Relaxed structures: GeSi3O8

One point defect at a time was put into GeSi3O8: O vacancy (site 2 of 4); Ge-on-Si antisite (site 1 of 2); Si vacancy (site 2 of 2). The perfect cell has 24 atoms. Its lattice was held, and the atoms relaxed.

A neutral O vacancy (site 2 of 4) in GeSi3O8 (C2), 24-atom cell, relaxed in LDA (Quantum ESPRESSO):
23
Lattice="0 6.9381 0 -6.9486 0 0.0133 3.4611 -3.4691 6.8163" pbc="T T T"
Si -3.431 2.163 0.066
O -4.725 3.025 0.452
O -1.162 6.64 0.46
O 0.273 4.551 1.139
O -2.883 1.391 1.377
Si -5.704 3.368 1.681
Si -2.053 0.047 1.752
O -3.123 5.775 1.952
O 0.418 2.056 2.097
O -4.861 3.822 2.987
O -1.181 0.153 3.107
Ge -3.517 4.843 3.351
Ge 0.238 1.109 3.581
O -2.185 3.906 3.906
O -4.069 -1.027 4.592
O -0.37 2.212 4.796
Si 1.953 0.189 5.041
Si -1.296 3.45 5.181
O -4.052 1.436 5.435
O -0.336 -2.282 5.66
O 1.136 -0.254 6.351
O -2.223 3.025 6.434
Si 3.429 2.15 6.781

A neutral Ge-on-Si antisite (site 1 of 2) in GeSi3O8 (C2), 24-atom cell, relaxed in LDA (Quantum ESPRESSO):
24
Lattice="0 6.9381 0 -6.9486 0 0.0133 3.4611 -3.4691 6.8163" pbc="T T T"
O -1.195 6.642 0.311
O -4.756 3.195 0.413
O -3.149 1.404 1.316
O 0.353 4.774 1.319
Ge -2.194 0.013 1.689
Si -5.701 3.477 1.69
O 0.269 2.211 1.952
O -3.249 5.599 1.968
O -4.872 3.696 3.066
O -1.324 0.256 3.175
Ge 0.042 1.308 3.417
Ge -3.508 4.704 3.435
O 1.429 0.321 3.741
O -2.14 3.704 3.805
O -0.217 2.282 4.825
O -3.815 -1.296 4.859
Si 2.198 -0.006 5.129
Si -1.269 3.468 5.15
O -0.445 -2.147 5.552
O -3.815 1.231 5.571
O 1.182 -0.293 6.346
O -2.178 3.066 6.416
Si -0.055 -1.216 6.807
Si -3.453 2.175 6.825

A neutral Si vacancy (site 2 of 2) in GeSi3O8 (C2), 24-atom cell, spin-polarized, relaxed in LDA (Quantum ESPRESSO):
{"group": "C2", "cell": {"a": 15.289, "b": 6.938, "c": 6.949, "beta": 116.81}, "sites": [["Ge", "4c", 0.2465, 0.2062, 0.2378], ["O", "4c", 0.0054, 0.4543, 0.3488], ["O", "4c", 0.0499, 0.919, 0.2115], ["O", "4c", 0.07, 0.1917, 0.5165], ["O", "4c", 0.0843, 0.6514, 0.9881], ["O", "4c", 0.1371, 0.282, 0.0228], ["O", "4c", 0.1602, 0.8733, 0.6401], ["O", "4c", 0.2008, 0.5163, 0.8331], ["O", "4c", 0.2158, 0.1163, 0.4314], ["Si", "2a", 0, 0.7845, 0], ["Si", "4c", 0.1048, 0.4697, 0.8652], ["Si", "4c", 0.1208, 0.0199, 0.4366]]}
